Relaxed structures: Zr6CN5

Films of Zr6CN5 with (010) faces were cut to different thicknesses. Each has the bulk's composition, and bare surfaces. The in-plane lattice was held at the bulk's, and all atoms relaxed.

The (010) surface of Zr6CN5 (Cmmm), 6.9 Å film, relaxed in PBEsol (Quantum ESPRESSO):
12
Lattice="4.5765 0 0 0 4.5622 0 0 0 17.6255" pbc="T T F"
N 0 0 6.462
N 2.288 2.281 6.462
Zr 0 2.281 6.624
Zr 2.288 0 6.674
Zr 0 0 8.813
N 2.288 0 8.813
C 0 2.281 8.813
Zr 2.288 2.281 8.813
Zr 2.288 0 10.952
Zr 0 2.281 11.001
N 0 0 11.163
N 2.288 2.281 11.163

The (010) surface of Zr6CN5 (Cmmm), 13.7 Å film, relaxed in PBEsol (Quantum ESPRESSO):
24
Lattice="4.5765 0 0 0 4.5622 0 0 0 24.4931" pbc="T T F"
N 0 0 6.495
N 2.288 2.281 6.497
Zr 0 2.281 6.618
Zr 2.288 0 6.665
Zr 0 0 8.837
N 2.288 0 8.792
C 0 2.281 8.779
Zr 2.288 2.281 8.84
N 0 0 11.134
Zr 2.288 0 11.067
Zr 0 2.281 11.076
N 2.288 2.281 11.151
N 2.288 0 13.342
Zr 0 0 13.417
N 0 2.281 13.359
Zr 2.288 2.281 13.426
C 0 0 15.714
Zr 2.288 0 15.653
Zr 0 2.281 15.656
N 2.288 2.281 15.701
Zr 2.288 2.281 17.828
Zr 0 0 17.875
N 2.288 0 17.996
N 0 2.281 17.998

The (010) surface of Zr6CN5 (Cmmm), 20.6 Å film, relaxed in PBEsol (Quantum ESPRESSO):
36
Lattice="4.5765 0 0 0 4.5622 0 0 0 31.3607" pbc="T T F"
N 0 0 6.498
N 2.288 2.281 6.502
Zr 0 2.281 6.622
Zr 2.288 0 6.671
Zr 0 0 8.846
N 2.288 0 8.798
C 0 2.281 8.781
Zr 2.288 2.281 8.853
N 0 0 11.132
Zr 2.288 0 11.072
Zr 0 2.281 11.084
N 2.288 2.281 11.149
Zr 0 0 13.409
N 2.288 0 13.362
N 0 2.281 13.382
Zr 2.288 2.281 13.408
C 0 0 15.68
Zr 2.288 0 15.68
Zr 0 2.281 15.68
N 2.288 2.281 15.68
Zr 0 0 17.951
N 2.288 0 17.999
N 0 2.281 17.978
Zr 2.288 2.281 17.952
N 0 0 20.229
N 2.288 2.281 20.212
Zr 2.288 0 20.289
Zr 0 2.281 20.277
Zr 0 0 22.514
Zr 2.288 2.281 22.508
N 2.288 0 22.563
C 0 2.281 22.58
Zr 2.288 0 24.689
Zr 0 2.281 24.739
N 0 0 24.863
N 2.288 2.281 24.858
